Relaxed structures: HfSn2Se6

One point defect at a time was put into HfSn2Se6: Se vacancy (site 1 of 3); Se vacancy (site 3 of 3); Se-on-Sn antisite. The perfect cell has 36 atoms. Its lattice was held, and the atoms relaxed.

HfSn2Se6 (P-3m1), relaxed in r2SCAN+D3(BJ):
{"group": "P-3m1", "cell": {"a": 3.799, "c": 18.696}, "sites": [["Hf", "1a", 0, 0, 0], ["Se", "2d", "1/3", "2/3", 0.2482], ["Se", "2d", "1/3", "2/3", 0.5827], ["Se", "2d", "1/3", "2/3", 0.9178], ["Sn", "2c", 0, 0, 0.3328]]}

HfSn2Se6 (P-3m1), relaxed in rVV10:
{"group": "P-3m1", "cell": {"a": 3.879, "c": 18.463}, "sites": [["Hf", "1a", 0, 0, 0], ["Se", "2d", "1/3", "2/3", 0.2461], ["Se", "2d", "1/3", "2/3", 0.5779], ["Se", "2d", "1/3", "2/3", 0.916], ["Sn", "2c", 0, 0, 0.334]]}

A neutral Se vacancy (site 1 of 3) in HfSn2Se6 (P-3m1), 36-atom cell, spin-polarized, relaxed in r2SCAN+D3(BJ):
{"group": "P3m1", "cell": {"a": 7.599, "c": 18.696}, "sites": [["Hf", "1c", "2/3", "1/3", 0.9987], ["Hf", "3d", 0.1718, 0.3436, 0.0021], ["Se", "1a", 0, 0, 0.2469], ["Se", "1a", 0, 0, 0.5835], ["Se", "1b", "1/3", "2/3", 0.0858], ["Se", "1b", "1/3", "2/3", 0.4163], ["Se", "1b", "1/3", "2/3", 0.7526], ["Se", "3d", 0.0037, 0.5018, 0.9174], ["Se", "3d", 0.3301, 0.165, 0.0801], ["Se", "3d", 0.3311, 0.1655, 0.7534], ["Se", "3d", 0.3337, 0.1668, 0.4162], ["Se", "3d", 0.5003, 0.0007, 0.2469], ["Se", "3d", 0.5005, 0.0009, 0.5839], ["Sn", "1c", "2/3", "1/3", 0.3319], ["Sn", "1c", "2/3", "1/3", 0.6691], ["Sn", "3d", 0.1666, 0.3332, 0.3317], ["Sn", "3d", 0.1666, 0.3332, 0.668]]}

A neutral Se vacancy (site 1 of 3) in HfSn2Se6 (P-3m1), 36-atom cell, spin-polarized, relaxed in rVV10 (doubtful):
{"group": "P3m1", "cell": {"a": 7.758, "c": 18.463}, "sites": [["Hf", "1c", "2/3", "1/3", 0.997], ["Hf", "3d", 0.1752, 0.3504, 0.0024], ["Se", "1a", 0, 0, 0.2445], ["Se", "1a", 0, 0, 0.5788], ["Se", "1b", "1/3", "2/3", 0.0887], ["Se", "1b", "1/3", "2/3", 0.421], ["Se", "1b", "1/3", "2/3", 0.7551], ["Se", "3d", 0.0034, 0.5017, 0.9151], ["Se", "3d", 0.3264, 0.1632, 0.0799], ["Se", "3d", 0.3292, 0.1646, 0.7564], ["Se", "3d", 0.3342, 0.1671, 0.421], ["Se", "3d", 0.5006, 0.0012, 0.2444], ["Se", "3d", 0.5007, 0.0015, 0.5797], ["Sn", "1c", "2/3", "1/3", 0.3333], ["Sn", "1c", "2/3", "1/3", 0.6691], ["Sn", "3d", 0.1666, 0.3331, 0.3329], ["Sn", "3d", 0.1666, 0.3332, 0.667]]}

A neutral Se vacancy (site 3 of 3) in HfSn2Se6 (P-3m1), 36-atom cell, relaxed in r2SCAN+D3(BJ):
35
Lattice="7.5989 0 0 -3.7994 6.5808 0 0 0 18.6963" pbc="T T T"
Hf 1.887 3.234 0.02
Hf 5.686 3.231 0.017
Hf -0.012 6.526 0.013
Hf 3.786 6.526 0.013
Se -1.913 5.43 1.55
Se -0.014 2.138 1.554
Se 3.787 2.138 1.554
Se 1.887 5.431 1.555
Se 1.887 1.234 4.673
Se 5.686 1.237 4.688
Se -0.021 4.506 4.68
Se 3.794 4.506 4.68
Sn -0.012 0.133 6.252
Sn 3.785 0.133 6.252
Sn -1.913 3.431 6.283
Sn 1.887 3.425 6.259
Se 1.887 5.614 7.833
Se -1.913 5.653 7.836
Se -0.006 2.328 7.857
Se 3.779 2.328 7.857
Se -0.163 4.645 10.847
Se 3.937 4.645 10.847
Se 5.686 1.05 10.927
Sn 1.887 3.011 11.931
Sn 5.686 3.263 12.44
Sn 0.151 6.428 12.715
Sn 3.622 6.428 12.715
Se -0.017 2.099 13.989
Se 3.79 2.099 13.989
Se 1.887 5.017 14.035
Se -1.913 5.433 14.118
Se 1.887 1.045 17.176
Se 5.686 1.039 17.172
Se -0.014 4.328 17.177
Se 3.787 4.328 17.177

A neutral Se vacancy (site 3 of 3) in HfSn2Se6 (P-3m1), 36-atom cell, relaxed in rVV10:
35
Lattice="7.7584 0 0 -3.8792 6.719 0 0 0 18.4628" pbc="T T T"
Hf 1.926 3.301 0.021
Hf 5.805 3.299 0.015
Hf -0.011 6.664 0.009
Hf 3.864 6.664 0.009
Se -0.017 2.182 1.566
Se 3.869 2.182 1.566
Se -1.953 5.544 1.559
Se 1.926 5.545 1.573
Se 1.926 1.3 4.575
Se 5.805 1.31 4.612
Se -0.036 4.618 4.599
Se 3.888 4.618 4.599
Sn -0.011 0.166 6.194
Sn 3.864 0.166 6.194
Sn 1.926 3.528 6.212
Sn -1.953 3.54 6.284
Se 1.926 5.759 7.823
Se -1.953 5.854 7.839
Se 0.01 2.402 7.877
Se 3.842 2.402 7.877
Se -0.182 4.722 10.598
Se 4.034 4.722 10.598
Se 5.805 1.038 10.695
Sn 1.926 3.052 11.666
Sn 5.805 3.282 12.249
Sn 0.149 6.519 12.54
Sn 3.703 6.519 12.54
Se 0.011 2.112 13.817
Se 3.841 2.112 13.817
Se 1.926 5.065 13.871
Se -1.953 5.494 13.981
Se 1.926 1.068 16.927
Se 5.805 1.059 16.918
Se -0.011 4.418 16.926
Se 3.863 4.418 16.926

A neutral Se-on-Sn antisite in HfSn2Se6 (P-3m1), 36-atom cell, relaxed in r2SCAN+D3(BJ):
{"group": "P3m1", "cell": {"a": 7.599, "c": 18.696}, "sites": [["Hf", "1a", 0, 0, 0.9996], ["Hf", "3d", 0.5001, 0.0001, 0.9995], ["Se", "1a", 0, 0, 0.6671], ["Se", "1b", "1/3", "2/3", 0.2487], ["Se", "1b", "1/3", "2/3", 0.583], ["Se", "1b", "1/3", "2/3", 0.917], ["Se", "1c", "2/3", "1/3", 0.0817], ["Se", "1c", "2/3", "1/3", 0.4183], ["Se", "1c", "2/3", "1/3", 0.7511], ["Se", "3d", 0.1652, 0.3304, 0.7513], ["Se", "3d", 0.1666, 0.3332, 0.4179], ["Se", "3d", 0.1668, 0.3336, 0.0818], ["Se", "3d", 0.3301, 0.1651, 0.5829], ["Se", "3d", 0.3332, 0.1666, 0.9174], ["Se", "3d", 0.3336, 0.1668, 0.2488], ["Sn", "1a", 0, 0, 0.3333], ["Sn", "3d", 0.0001, 0.5, 0.6671], ["Sn", "3d", 0.0002, 0.5001, 0.3334]]}

A neutral Se-on-Sn antisite in HfSn2Se6 (P-3m1), 36-atom cell, relaxed in rVV10:
{"group": "P3m1", "cell": {"a": 7.758, "c": 18.463}, "sites": [["Hf", "1a", 0, 0, 0.9997], ["Hf", "3d", 0.5001, 0.0001, 0.9996], ["Se", "1a", 0, 0, 0.6654], ["Se", "1b", "1/3", "2/3", 0.2467], ["Se", "1b", "1/3", "2/3", 0.578], ["Se", "1b", "1/3", "2/3", 0.915], ["Se", "1c", "2/3", "1/3", 0.0835], ["Se", "1c", "2/3", "1/3", 0.4236], ["Se", "1c", "2/3", "1/3", 0.7529], ["Se", "3d", 0.1652, 0.3305, 0.7533], ["Se", "3d", 0.1665, 0.333, 0.4227], ["Se", "3d", 0.1669, 0.3338, 0.0837], ["Se", "3d", 0.3298, 0.1649, 0.5779], ["Se", "3d", 0.3331, 0.1665, 0.9157], ["Se", "3d", 0.3341, 0.167, 0.2468], ["Sn", "1a", 0, 0, 0.3344], ["Sn", "3d", 0.0002, 0.5001, 0.6657], ["Sn", "3d", 0.0003, 0.5002, 0.3348]]}
